Co2PdNi3 (P2/m)

The starting structure is that of Co (Fm-3m), with 1/2 of the Co replaced by Ni and 1/6 of the Co replaced by Pd in one ordered arrangement.

We optimised the atoms and lattice with plane-wave PBEsol in VASP, keeping the symmetry. We then ran r2SCAN (VASP) and OFR2 (VASP) on the result. For comparison we relaxed it with the machine-learned potential MACE-MPA-0.

Computing times, on virtual CPUs of a shared Intel Xeon server
Method | k-points | One run
PBEsol (VASP) | 9×16×7 | not given
r2SCAN (VASP) | 9×16×7 | not given
OFR2 (VASP) | 9×16×7 | not given
RPA@PBEsol (VASP) | n/a | not given
MACE-MPA-0 | n/a | under 1 s on 1 CPU
PBEsol+DMFT (w2dynamics) | 14×8×6 | 14 min on 16 CPUs
One run is the wall time to compute the 6-atom cell from scratch, at fixed geometry with those k-points, plus any analysis of its bands, orbitals and charges, which differs between methods. The RPA's time for a cell covers about twenty starts of its program, on the primitive cell and several k-meshes, which count as one run. DMFT's k-points and times are for primitive cells, which can have fewer atoms, and one run covers its bands and all the iterations of its loop.

OFR2 is an orbital-free form of r2SCAN, made for metals, which takes the density's Laplacian in place of the kinetic energy density. The density of states is a broadened average over interpolated bands, and can be 20% or more from the value at the Fermi level itself. Bulk Co2PdNi3 was computed with parallel spins. At its relaxed geometry under PBEsol, one antiparallel start ends about 130 meV per magnetic atom higher, and no other order was tried.

The crystal is monoclinic (P2/m). Its primitive cell in extended XYZ format, in Å:
6
Lattice="4.3565 0 -0.0064 0 2.5199 0 -0.0091 0 6.1213" pbc="T T T"
Co 2.854 0 4.035
Co 1.493 0 2.08
Ni 3.607 1.26 2.109
Ni 2.178 1.26 -0.003
Ni 0.741 1.26 4.006
Pd 0 0 0

Formation energy (eV/atom): PBEsol gives 0.044, MACE-MPA-0 gives 0.047
Spin moment per atom (μB): PBEsol gives 0.95, r2SCAN gives 1.05, OFR2 gives 0.98
Volume per atom (Å³): PBEsol gives 11.20, MACE-MPA-0 gives 11.83
Bulk modulus (GPa): MACE-MPA-0 gives 201
Density of states at E_F (states/eV per atom): PBEsol gives 1.14, r2SCAN gives 0.86, OFR2 gives 1.02

It has no band gap in PBEsol, and the states at the Fermi level are mainly Ni d and Co d. Dynamical mean-field theory (PBEsol+DMFT in w2dynamics; U = 7.3 eV and J = 0.88 eV on Co d; U = 8.5 eV and J = 0.93 eV on Ni d; U = 5.1 eV and J = 0.7 eV on Pd d) describes the paramagnet at 600 K. Such results depend on U and J. The paramagnet is a metal whose quasiparticles are damped, so its mass enhancement is rough. It has a mass enhancement of 2.9 and unscreened d moments of up to 1.3 μB.

At 0 K, MACE-MPA-0 finds no imaginary vibration in a supercell of 48 atoms. In PBEsol it is unstable against its elements. The RPA's numerical error is about 5 meV per atom in a crystal with a clear gap and 15 in one without (40 in a magnetic metal), or at times three times that, so it doesn't resolve smaller differences. Its formation energies count from magnetic elements whose own energies can be 0.1 to 0.2 eV per atom off. In RPA@PBEsol (VASP), at the PBEsol geometry and so with some strain energy, this crystal's formation energy from the elements is −0.004 eV/atom.